Relaxed structures: BaSrTi2O6

Biaxial strain was applied to BaSrTi2O6 in the (001) plane. Positive strain is tensile. The atoms and the rest of the lattice relaxed, so that the only stress is the imposed one.

BaSrTi2O6 (Cm), -2% biaxial strain in the (001) plane, relaxed in PBEsol (doubtful):
{"group": "Cmm2", "cell": {"a": 5.458, "b": 5.467, "c": 8.095}, "sites": [["Ba", "2a", 0, 0, 0.0038], ["O", "2b", 0, 0.5, 0.4916], ["O", "2b", 0, 0.5, 0.9844], ["O", "4c", 0.25, 0.25, 0.2485], ["O", "4c", 0.25, 0.25, 0.7326], ["Sr", "2a", 0, 0, 0.5074], ["Ti", "2b", 0, 0.5, 0.2669], ["Ti", "2b", 0, 0.5, 0.7546]]}

BaSrTi2O6 (Cm), -1% biaxial strain in the (001) plane, relaxed in PBEsol:
{"group": "Cm", "cell": {"a": 5.523, "b": 5.514, "c": 7.981, "beta": 90.0}, "sites": [["Ba", "2a", 0.0058, 0, 0.998], ["O", "2a", 0.0057, 0.5, 0.5074], ["O", "2a", 0.0058, 0.5, 0.0125], ["O", "4b", 0.2557, 0.25, 0.2658], ["O", "4b", 0.2557, 0.25, 0.7502], ["Sr", "2a", 0.0059, 0, 0.4954], ["Ti", "2a", 0.0059, 0.5, 0.7365], ["Ti", "2a", 0.0059, 0.5, 0.2472]]}

BaSrTi2O6 (Cm), +1% biaxial strain in the (001) plane, relaxed in PBEsol:
{"group": "Cm", "cell": {"a": 5.634, "b": 5.625, "c": 7.797, "beta": 90.02}, "sites": [["Ba", "2a", 0.0013, 0, 0.0027], ["O", "2a", 0.4789, 0, 0.5031], ["O", "2a", 0.4871, 0, 0.0034], ["O", "4b", 0.2347, 0.2528, 0.7455], ["O", "4b", 0.2348, 0.2529, 0.2608], ["Sr", "2a", 0.0097, 0, 0.5025], ["Ti", "2a", 0.013, 0.5, 0.7478], ["Ti", "2a", 0.013, 0.5, 0.2567]]}

BaSrTi2O6 (Cm), +2% biaxial strain in the (001) plane, relaxed in PBEsol:
{"group": "Cm", "cell": {"a": 5.69, "b": 5.681, "c": 7.748, "beta": 90.0}, "sites": [["Ba", "2a", 0.4966, 0.5, 0.9971], ["O", "2a", 0.0155, 0.5, 0.9971], ["O", "2a", 0.0256, 0.5, 0.4971], ["O", "4b", 0.2669, 0.2453, 0.2547], ["O", "4b", 0.2669, 0.2453, 0.7395], ["Sr", "2a", 0.4862, 0.5, 0.4971], ["Ti", "2a", 0.483, 0, 0.7427], ["Ti", "2a", 0.4832, 0, 0.2515]]}

BaSrTi2O6 (Cm), +2% biaxial strain in the (001) plane, other dimensions held, relaxed in PBEsol:
{"group": "Cm", "cell": {"a": 5.69, "b": 5.681, "c": 7.873, "beta": 90.13}, "sites": [["Ba", "2a", 0.0034, 0, 0.0018], ["O", "2a", 0.4768, 0, 0.5041], ["O", "2a", 0.4863, 0, 0.0052], ["O", "4b", 0.2317, 0.2541, 0.7464], ["O", "4b", 0.2323, 0.2543, 0.2616], ["Sr", "2a", 0.0146, 0, 0.5012], ["Ti", "2a", 0.0162, 0.5, 0.7455], ["Ti", "2a", 0.0168, 0.5, 0.2549]]}
